Relaxed structures: CdSe

The crystal structure of CdSe was changed from wurtzite to rocksalt, zinc blende or NiAs type. The composition was held, and the atoms and the lattice relaxed within each structure's symmetry.

CdSe (P63mc), relaxed in revTPSS (VASP):
{"group": "P6_3mc", "cell": {"a": 4.359, "c": 7.082}, "sites": [["Cd", "2b", "1/3", "2/3", 0.9995], ["Se", "2b", "1/3", "2/3", 0.3764]]}

CdSe (P63mc), relaxed in AM05 (SIESTA):
{"group": "P6_3mc", "cell": {"a": 4.335, "c": 7.057}, "sites": [["Cd", "2b", "1/3", "2/3", 0.9998], ["Se", "2b", "1/3", "2/3", 0.3761]]}

CdSe (Fm-3m), relaxed in revTPSS (VASP):
{"group": "Fm-3m", "cell": {"a": 5.677}, "sites": [["Cd", "4a", 0, 0, 0], ["Se", "4b", 0, 0, 0.5]]}

CdSe (F-43m), relaxed in revTPSS (VASP):
{"group": "F-43m", "cell": {"a": 6.153}, "sites": [["Cd", "4a", 0, 0, 0], ["Se", "4d", 0.25, 0.25, 0.75]]}

CdSe (P63/mmc), relaxed in r2SCAN (VASP):
{"group": "P6_3/mmc", "cell": {"a": 4.022, "c": 6.667}, "sites": [["Cd", "2a", 0, 0, 0], ["Se", "2c", "1/3", "2/3", 0.25]]}

CdSe (P63/mmc), relaxed in revTPSS (VASP):
{"group": "P6_3/mmc", "cell": {"a": 4.015, "c": 6.639}, "sites": [["Cd", "2a", 0, 0, 0], ["Se", "2c", "1/3", "2/3", 0.25]]}

CdSe (P63/mmc), relaxed in AM05 (SIESTA):
{"group": "P6_3/mmc", "cell": {"a": 4.008, "c": 6.597}, "sites": [["Cd", "2a", 0, 0, 0], ["Se", "2c", "1/3", "2/3", 0.25]]}
